Relaxed structures: Li2TaSbO6

Films of Li2TaSbO6 with (11-20) faces were cut to different thicknesses. Each has the bulk's composition, and bare surfaces. The in-plane lattice was held at the bulk's, and all atoms relaxed.

The (11-20) surface of Li2TaSbO6 (R-3), 5.2 Å film, relaxed in PBE:
20
Lattice="7.5688 0 0 -0.3867 5.4734 0 0 0 17.5968" pbc="T T F"
O 4.203 4.323 6.393
Li 5.904 0.284 6.604
O 0.226 0.953 6.563
Li 1.422 5.37 7.025
O 1.742 3.331 7.276
O 5.549 2.14 7.517
Ta 3.752 3.063 7.59
Sb 0.003 2.4 7.767
O 3.141 1.053 8.066
O 6.994 4.264 8.346
O 3.779 3.946 9.251
O 0.45 1.683 9.531
Sb 3.588 0.337 9.83
Ta 7.021 5.147 10.007
O 5.61 0.596 10.08
O 1.462 4.879 10.321
Li 1.782 2.84 10.571
O 3.365 1.784 11.033
Li 5.256 2.453 10.993
O 6.57 3.887 11.203

The (11-20) surface of Li2TaSbO6 (R-3), 7.8 Å film, relaxed in PBE:
30
Lattice="7.5688 0 0 -0.3867 5.4734 0 0 0 20.2035" pbc="T T F"
O 7.096 1.197 6.372
O 4.042 4.298 6.637
O 1.736 2.946 6.917
Li 5.666 0.169 7.182
Li 1.7 5.156 7.33
Sb -0.125 2.6 7.553
Ta 3.573 2.892 7.668
O 5.493 2.579 8.115
O 3.263 0.909 8.368
O 0.076 4.462 8.374
O 0.368 1.754 9.259
O 3.035 3.699 9.278
O 5.695 0.076 9.5
Li 5.757 2.373 10
Ta 0 0 10.102
Sb 3.784 0 10.102
Li 1.425 3.1 10.203
O 1.488 5.397 10.703
O 4.147 1.775 10.925
O 6.814 3.719 10.945
O 7.106 1.012 11.83
O 3.919 4.565 11.836
O 1.689 2.894 12.088
Ta 3.609 2.582 12.536
Sb 7.307 2.874 12.651
Li 5.482 0.317 12.874
Li 1.516 5.304 13.021
O 5.446 2.528 13.286
O 3.14 1.175 13.566
O 0.086 4.276 13.831

The (11-20) surface of Li2TaSbO6 (R-3), 10.4 Å film, relaxed in PBE:
40
Lattice="7.5688 0 0 -0.3867 5.4734 0 0 0 22.8103" pbc="T T F"
O 7.469 0.952 6.554
O 4.203 4.337 6.581
O 1.749 3.046 6.874
Li 5.755 0.227 7.183
Li 1.197 5.467 7.241
Sb -0.048 2.513 7.612
Ta 3.583 2.995 7.594
O 5.53 2.412 7.947
O 3.189 1.009 8.306
O 0.034 4.345 8.464
O 3.109 3.784 9.225
O 0.384 1.69 9.332
O 5.681 0.052 9.478
Sb 3.745 0.145 9.999
Li 5.814 2.333 10.053
Li 1.514 3.036 10.222
Ta 7.127 5.34 10.155
O 1.494 5.381 10.684
O 4.158 1.811 11.017
O 6.894 3.654 11.099
O 3.879 4.556 11.711
O 7.002 0.926 11.794
O 1.71 2.829 12.126
Li 1.69 5.174 12.588
Ta 3.646 2.87 12.656
Li 5.346 0.404 12.757
Sb -0.154 2.591 12.811
O 5.479 2.685 13.332
O 3.207 1.047 13.478
O 0.096 4.426 13.585
O 3.17 3.865 14.347
O 0.402 1.727 14.504
O 5.63 0.325 14.863
Sb 3.639 0.224 15.198
Ta 7.19 5.215 15.216
Li 5.405 2.509 15.627
Li 2.008 2.743 15.569
O 1.455 5.164 15.936
O 6.57 3.873 16.229
O 3.691 1.785 16.256
